Relaxed structures: In2Ga3YN6

Biaxial strain was applied to In2Ga3YN6 in the (0001) plane. Positive strain is tensile. The atoms and the rest of the lattice relaxed, so that the only stress is the imposed one.

In2Ga3YN6 (P3m1), -1.5% biaxial strain in the (0001) plane, relaxed in PBEsol (VASP):
{"group": "P3m1", "cell": {"a": 3.343, "c": 16.745}, "sites": [["Ga", "1c", "2/3", "1/3", 0.16], ["Ga", "1c", "2/3", "1/3", 0.5027], ["Ga", "1c", "2/3", "1/3", 0.8315], ["In", "1a", 0, 0, 0.6675], ["In", "1a", 0, 0, 0.9964], ["N", "1a", 0, 0, 0.1967], ["N", "1a", 0, 0, 0.5375], ["N", "1a", 0, 0, 0.8664], ["N", "1c", "2/3", "1/3", 0.0451], ["N", "1c", "2/3", "1/3", 0.3882], ["N", "1c", "2/3", "1/3", 0.7164], ["Y", "1a", 0, 0, 0.3332]]}

In2Ga3YN6 (P3m1), -0.75% biaxial strain in the (0001) plane, relaxed in PBEsol (VASP):
{"group": "P3m1", "cell": {"a": 3.368, "c": 16.662}, "sites": [["Ga", "1c", "2/3", "1/3", 0.1603], ["Ga", "1c", "2/3", "1/3", 0.5028], ["Ga", "1c", "2/3", "1/3", 0.8317], ["In", "1a", 0, 0, 0.6679], ["In", "1a", 0, 0, 0.9969], ["N", "1a", 0, 0, 0.1965], ["N", "1a", 0, 0, 0.5372], ["N", "1a", 0, 0, 0.8661], ["N", "1c", "2/3", "1/3", 0.0447], ["N", "1c", "2/3", "1/3", 0.3877], ["N", "1c", "2/3", "1/3", 0.7159], ["Y", "1a", 0, 0, 0.3338]]}

In2Ga3YN6 (P3m1), +0.75% biaxial strain in the (0001) plane, relaxed in PBEsol (VASP):
{"group": "P3m1", "cell": {"a": 3.419, "c": 16.493}, "sites": [["Ga", "1c", "2/3", "1/3", 0.1609], ["Ga", "1c", "2/3", "1/3", 0.503], ["Ga", "1c", "2/3", "1/3", 0.8321], ["In", "1a", 0, 0, 0.6688], ["In", "1a", 0, 0, 0.9981], ["N", "1a", 0, 0, 0.1962], ["N", "1a", 0, 0, 0.5364], ["N", "1a", 0, 0, 0.8657], ["N", "1c", "2/3", "1/3", 0.0439], ["N", "1c", "2/3", "1/3", 0.3867], ["N", "1c", "2/3", "1/3", 0.7149], ["Y", "1a", 0, 0, 0.3351]]}

In2Ga3YN6 (P3m1), +1.5% biaxial strain in the (0001) plane, relaxed in PBEsol (VASP):
{"group": "P3m1", "cell": {"a": 3.444, "c": 16.405}, "sites": [["Ga", "1c", "2/3", "1/3", 0.1612], ["Ga", "1c", "2/3", "1/3", 0.5031], ["Ga", "1c", "2/3", "1/3", 0.8322], ["In", "1a", 0, 0, 0.6692], ["In", "1a", 0, 0, 0.9987], ["N", "1a", 0, 0, 0.196], ["N", "1a", 0, 0, 0.536], ["N", "1a", 0, 0, 0.8654], ["N", "1c", "2/3", "1/3", 0.0435], ["N", "1c", "2/3", "1/3", 0.3862], ["N", "1c", "2/3", "1/3", 0.7143], ["Y", "1a", 0, 0, 0.3357]]}

In2Ga3YN6 (P3m1), +1.5% biaxial strain in the (0001) plane, other dimensions held, relaxed in PBEsol (VASP):
{"group": "P3m1", "cell": {"a": 3.444, "c": 16.578}, "sites": [["Ga", "1c", "2/3", "1/3", 0.1608], ["Ga", "1c", "2/3", "1/3", 0.5028], ["Ga", "1c", "2/3", "1/3", 0.8319], ["In", "1a", 0, 0, 0.6689], ["In", "1a", 0, 0, 0.9983], ["N", "1a", 0, 0, 0.1964], ["N", "1a", 0, 0, 0.5364], ["N", "1a", 0, 0, 0.8657], ["N", "1c", "2/3", "1/3", 0.0438], ["N", "1c", "2/3", "1/3", 0.3865], ["N", "1c", "2/3", "1/3", 0.7147], ["Y", "1a", 0, 0, 0.3355]]}
